Crystal record: Ba3Pb3Ta4S16 (C2/m)

This crystal was derived from Ba3Pb3V4S16 (C2/m; itself made from Ba3V2O8 by substitution) by replacing V by Ta.

Method
The geometry is from PBEsol (GPAW, 550 eV cutoff) under symmetry constraints. Single-point runs followed with the hybrid HSE06 (VASP). Values from the machine-learned potential PET-OMat-S follow a separate relaxation.

Computing times, on virtual CPUs of a shared server
Method | k-points | One run
PBEsol (GPAW) | 3×3×2 | 6.5 min on 8 CPUs
TPSS (VASP) | 3×3×2 | not given
HSE06 (VASP) | 2×2×1 | not given
PET-OMat-S | n/a | under 1 s on 1 CPU
One run is the wall time to compute the 26-atom cell from scratch, at fixed geometry with those k-points, plus any analysis of its bands, orbitals and charges, which differs between methods.

A machine-learned potential finds that this structure, once disturbed, distorts and gains at least 37 meV per atom. Spin-orbit coupling is left out of the properties listed below, though the crystal holds Pb. The formation energy's elemental references include the S8 molecule.

Structure
data_Ba3Pb3Ta4S16
_symmetry_space_group_name_H-M 'C2/m'
_symmetry_Int_Tables_number 12
_cell_length_a 17.747
_cell_length_b 6.832
_cell_length_c 12.369
_cell_angle_alpha 90
_cell_angle_beta 108.02
_cell_angle_gamma 90
loop_
_atom_site_label
_atom_site_fract_x
_atom_site_fract_y
_atom_site_fract_z
S1 0.0171 0 0.3749
S2 0.4622 0 0.202
S3 0.333 0.2364 0.3449
S4 0.8556 0 0.0911
S5 0.1314 0.2335 0.1437
S6 0.3419 0 0.5899
Ta1 0.113 0 0.7176
Ta2 0.5922 0 0.2208
Ba1 0.1852 0 0.3824
Ba2 0 0.5 0.5
Pb1 0.2983 0 0.1488
Pb2 0 0 0

Stability
At 0 K, PET-OMat-S finds it unstable, with imaginary vibration at the zone centre (down to 43i cm⁻¹).

Properties
Method | Band gap (eV) | Formation energy (eV/atom) | Volume per atom (Å³) | Harmonic-mean electron mass (m_e)
PBEsol | 1.74 | −1.065 | 27.42 | 0.909
HSE06 | 2.56 | n/a | n/a | n/a
PET-OMat-S | n/a | −1.092 | 30.00 | n/a

In PBEsol the gap is indirect; the valence edge is mainly S p.